Crystal record: Mg2HgPb (Fm-3m)

Mg2HgPb was modelled from Mg2HgGe (Fm-3m) by replacing Ge by Pb.

The geometry is from r2SCAN (VASP, 500 eV cutoff) under symmetry constraints. Values from PBEsol (VASP), the machine-learned potential PET-MAD-S 1.6 and LDA (GPAW) follow a separate relaxation.

Computing times, on virtual CPUs of a shared Intel Xeon server
Method | k-points | One run
r2SCAN (VASP) | 7×7×7 | not given
r2SCAN (GPAW) | 7×7×7 | 82 s on 2 CPUs
PBEsol (VASP) | 7×7×7 | not given
LDA (GPAW) | 7×7×7 | 33 s on 2 CPUs
r2SCAN+D3(BJ) (GPAW) | 7×7×7 | 1.9 min on 2 CPUs
B1WC (VASP) | 3×3×3 | not given
HSE06 (VASP) | 3×3×3 | not given
PET-MAD-S 1.6 | n/a | under 1 s on 1 CPU
One run is the wall time to compute the 4-atom cell from scratch, at fixed geometry with those k-points, plus any analysis of its bands, orbitals and charges, which differs between methods. Semilocal runs correct the energies, forces and stresses of B1WC (VASP) and HSE06 (VASP) for a coarse k-mesh, and a single run's time leaves them out.

The crystal is cubic (Fm-3m). Its primitive cell in JSON:
{"lattice_angstrom": [[0.0, 3.5811, 3.5811], [3.5811, 0.0, 3.5811], [3.5811, 3.5811, 0.0]], "species": ["Mg", "Mg", "Pb", "Hg"], "fractional": [[0.25, 0.25, 0.25], [0.75, 0.75, 0.75], [0.5, 0.5, 0.5], [0.0, 0.0, 0.0]]}

Property | r2SCAN | PBEsol | PET-MAD-S 1.6 | LDA
Formation energy (eV/atom) | −0.141 | −0.187 | −0.099 | −0.211
Volume per atom (Å³) | 22.96 | 22.70 | 22.88 | 21.85
Bulk modulus (GPa) | n/a | 49 | n/a | 54
Shear modulus (GPa) | n/a | 17 | n/a | 17
Debye temperature from elasticity (K) | n/a | 167 | n/a | 167
Highest TO phonon at Γ (cm⁻¹) | 157 | 164 | 152 | 168

It has no band gap in r2SCAN. It has none in HSE06 either. VdW-DF2 in the program VASP disagrees on the volume per atom, giving 26.22 Å³. Local-orbital BLYP in the program SIESTA disagrees on the Debye temperature from elasticity, giving 85 K.

At 0 K, r2SCAN finds no imaginary vibration at the zone centre, though vdW-DF2 in the program VASP finds almost no stiffness against one strain.